Trigonal MoZrVS6 from first principles

MoZrVS6 was derived from HfZrVS6 (P3m1; itself made from HfS2 by substitution) by replacing Hf by Mo.

Method
VASP relaxed the cell in rev-vdW-DF2, with PBE PAW potentials (S, V_sv, Zr_sv, Mo_sv), a 500 eV cutoff, Gaussian smearing of 0.1 eV.

Computing times, on virtual CPUs of a shared Intel Xeon server
Method | k-points | One run
rev-vdW-DF2 (VASP) | 11×11×2 | 2.4 min on 12 CPUs
r2SCAN+rVV10 (VASP) | 11×11×2 | 18 min on 2 CPUs
HSE06 (VASP) | 6×6×1 | 8.1 min on 16 CPUs
One run is the wall time to compute the 9-atom cell from scratch, at fixed geometry with those k-points, plus any analysis of its bands, orbitals and charges, which differs between methods.

A machine-learned potential finds that this structure, once disturbed, distorts and gains at least 28 meV per atom. The formation energy's elemental references include the S8 molecule. The density of states is a broadened average over interpolated bands, and can be 20% or more from the value at the Fermi level itself. The spins were started parallel, and another order may lie lower.

Properties
Property | rev-vdW-DF2
Formation energy (eV/atom) | −1.087
Spin moment per atom (μB) | 0.11
Volume per atom (Å³) | 18.75
Density of states at E_F (states/eV per atom) | 0.36

It has no band gap in rev-vdW-DF2, and the states at the Fermi level are mainly V d, Mo d and S p.

Structure
The crystal is trigonal (P3m1). Its primitive cell in fractional coordinates:
a, b, c = 3.381, 3.381, 17.042 Å; α, β, γ = 90°, 90°, 120°
S 0.6667 0.3333 0.2511
S 0.3333 0.6667 0.0921
S 0.6667 0.3333 0.5823
S 0.3333 0.6667 0.4251
S 0.6667 0.3333 0.9055
S 0.3333 0.6667 0.7438
V 0 0 0.6633
Zr 0 0 0.9986
Mo 0 0 0.3381